Relaxed structures: NbW2ReSe8

One point defect at a time was put into NbW2ReSe8: Se vacancy (site 4 of 4); F interstitial. The perfect cell has 24 atoms. Its lattice was held, and the atoms relaxed.

NbW2ReSe8 (Imm2), relaxed in r2SCAN+D3(BJ):
{"group": "Imm2", "cell": {"a": 3.311, "b": 26.142, "c": 5.734}, "sites": [["Nb", "2a", 0, 0, 0.6663], ["Re", "2b", 0, 0.5, 0.6622], ["Se", "4d", 0, 0.063, 0.3256], ["Se", "4d", 0, 0.1865, 0.6674], ["Se", "4d", 0, 0.3134, 0.6685], ["Se", "4d", 0, 0.435, 0.3396], ["W", "4d", 0, 0.2501, 0.3346]]}

NbW2ReSe8 (Imm2), relaxed in rVV10:
{"group": "Imm2", "cell": {"a": 3.366, "b": 26.35, "c": 5.827}, "sites": [["Nb", "2b", 0, 0.5, 0.6666], ["Re", "2a", 0, 0, 0.6619], ["Se", "4d", 0, 0.0657, 0.3389], ["Se", "4d", 0, 0.1859, 0.6686], ["Se", "4d", 0, 0.3143, 0.6674], ["Se", "4d", 0, 0.4363, 0.3261], ["W", "4d", 0, 0.2499, 0.3347]]}

A neutral Se vacancy (site 4 of 4) in NbW2ReSe8 (Imm2), 24-atom cell, relaxed in r2SCAN+D3(BJ):
23
Lattice="-3.3106 0 -5.7344 -3.3106 0 5.7344 -1.6553 13.0708 -2.8672" pbc="T T T"
Se -4.996 11.425 -6.771
Se -4.968 4.889 -4.773
Se -4.962 8.21 -4.777
Nb -4.918 13.04 -4.736
Se -3.319 1.62 -3.827
W -3.311 6.548 -3.821
Se -6.621 11.346 -3.779
Se -6.621 4.889 -1.911
Se -3.311 4.887 -1.91
Se -6.622 8.208 -1.905
Se -3.31 8.209 -1.911
Re -6.621 13.048 -1.923
W -4.965 6.549 -0.953
W -1.656 6.547 -0.953
Se -4.936 11.425 -1.037
Se -4.966 1.654 -0.942
Se -1.655 1.718 -0.919
Re -1.655 0.039 0.894
Se -4.964 4.89 0.96
Se -4.97 8.211 0.958
Nb -5.013 13.039 0.999
Se -3.303 1.62 1.907
W -3.311 6.554 1.914

A neutral Se vacancy (site 4 of 4) in NbW2ReSe8 (Imm2), 24-atom cell, relaxed in rVV10:
23
Lattice="-3.3662 0 -5.8274 -3.3662 0 5.8274 -1.6831 13.1752 -2.9137" pbc="T T T"
Se -5.076 11.497 -6.873
Se -5.045 8.295 -4.854
Se -5.051 4.909 -4.85
Nb -4.999 13.145 -4.807
Se -3.375 1.647 -3.889
W -3.366 6.6 -3.882
Se -6.732 11.418 -3.847
Re -6.732 13.151 -1.962
Se -6.732 4.91 -1.941
Se -3.367 4.907 -1.94
Se -6.733 8.292 -1.935
Se -3.366 8.293 -1.941
Se -5.049 1.686 -0.962
W -5.049 6.601 -0.968
W -1.684 6.599 -0.967
Se -5.023 11.496 -1.046
Se -1.683 1.754 -0.938
Re -1.683 0.032 0.896
Se -5.048 4.91 0.976
Se -5.053 8.295 0.974
Nb -5.099 13.144 1.02
Se -3.357 1.647 1.938
W -3.366 6.606 1.946

A neutral Se vacancy (site 4 of 4) in NbW2ReSe8 (Imm2), 24-atom cell, relaxed in r2SCAN+rVV10:
23
Lattice="-3.3136 0 -5.7395 -3.3136 0 5.7395 -1.6568 13.1438 -2.8698" pbc="T T T"
Se -4.999 11.498 -6.776
Se -4.972 4.925 -4.778
Se -4.967 8.248 -4.782
Nb -4.926 13.114 -4.739
Se -3.322 1.622 -3.831
W -3.314 6.585 -3.824
Se -6.627 11.416 -3.782
Se -6.627 4.925 -1.913
Se -3.314 4.923 -1.912
Se -6.628 8.246 -1.907
Se -3.313 8.246 -1.913
Re -6.627 13.122 -1.928
W -4.97 6.585 -0.954
W -1.657 6.584 -0.954
Se -4.942 11.498 -1.037
Se -4.97 1.659 -0.942
Se -1.657 1.718 -0.92
Re -1.656 0.039 0.895
Se -4.969 4.926 0.96
Se -4.974 8.248 0.958
Nb -5.014 13.114 1.001
Se -3.305 1.621 1.908
W -3.314 6.59 1.916

A neutral F interstitial in NbW2ReSe8 (Imm2), 24-atom cell, relaxed in r2SCAN+D3(BJ):
25
Lattice="-3.3106 0 -5.7344 -3.3106 0 5.7344 -1.6553 13.0708 -2.8672" pbc="T T T"
Se -4.904 11.395 -6.844
Se -4.967 8.196 -4.852
Se -4.965 4.879 -4.842
Se -3.248 1.676 -3.976
W -3.31 6.541 -3.892
Se -3.311 11.249 -3.877
Se -6.622 11.338 -3.794
Se -6.619 4.874 -1.984
Se -3.312 4.875 -1.985
Se -6.622 8.19 -1.977
Se -3.31 8.192 -1.975
Nb -3.189 0 -1.895
Se -5.028 11.396 -1.112
Se -1.656 1.821 -1.009
W -4.966 6.532 -1.024
W -1.655 6.529 -1.024
Se -4.966 1.733 -0.927
Re -1.654 0 0.68
Re -4.967 0 0.843
Se -4.966 4.88 0.89
Se -4.964 8.197 0.883
Se -3.373 1.675 1.756
W -3.311 6.539 1.843
F -1.656 0 2.777
Nb -3.434 0 3.839

A neutral F interstitial in NbW2ReSe8 (Imm2), 24-atom cell, relaxed in rVV10:
25
Lattice="-3.3662 0 -5.8274 -3.3662 0 5.8274 -1.6831 13.1752 -2.9137" pbc="T T T"
Se -4.989 11.469 -6.95
Se -5.048 4.899 -4.92
Se -5.051 8.28 -4.931
Se -3.306 1.706 -4.036
W -3.365 6.594 -3.955
Se -3.367 11.315 -3.947
Se -6.733 11.407 -3.858
Se -6.73 4.894 -2.017
Se -3.368 4.895 -2.018
Se -6.733 8.275 -2.008
Se -3.365 8.276 -2.006
Nb -3.24 0 -1.922
Se -5.111 11.471 -1.124
Se -1.683 1.86 -1.034
W -5.049 6.584 -1.041
W -1.682 6.581 -1.041
Se -5.05 1.768 -0.944
Re -1.682 0 0.675
Re -5.051 0 0.854
Se -5.05 4.9 0.905
Se -5.047 8.282 0.897
Se -3.428 1.705 1.79
W -3.366 6.591 1.873
F -1.684 0 2.831
Nb -3.494 0 3.906

A neutral F interstitial in NbW2ReSe8 (Imm2), 24-atom cell, relaxed in r2SCAN+rVV10:
25
Lattice="-3.3136 0 -5.7395 -3.3136 0 5.7395 -1.6568 13.1438 -2.8698" pbc="T T T"
Se -4.908 11.467 -6.85
Se -4.972 8.233 -4.856
Se -4.969 4.914 -4.846
Se -3.251 1.677 -3.981
W -3.313 6.577 -3.895
Se -3.314 11.321 -3.879
Se -6.628 11.409 -3.798
Se -6.626 4.909 -1.986
Se -3.315 4.91 -1.986
Se -6.628 8.228 -1.979
Se -3.313 8.229 -1.976
Nb -3.193 0 -1.897
Se -5.032 11.467 -1.112
Se -1.657 1.823 -1.009
W -4.971 6.569 -1.025
W -1.656 6.566 -1.025
Se -4.971 1.734 -0.929
Re -1.656 0 0.681
Re -4.97 0 0.843
Se -4.971 4.915 0.891
Se -4.969 8.235 0.884
Se -3.376 1.677 1.758
W -3.314 6.575 1.845
F -1.657 0 2.778
Nb -3.437 0 3.841
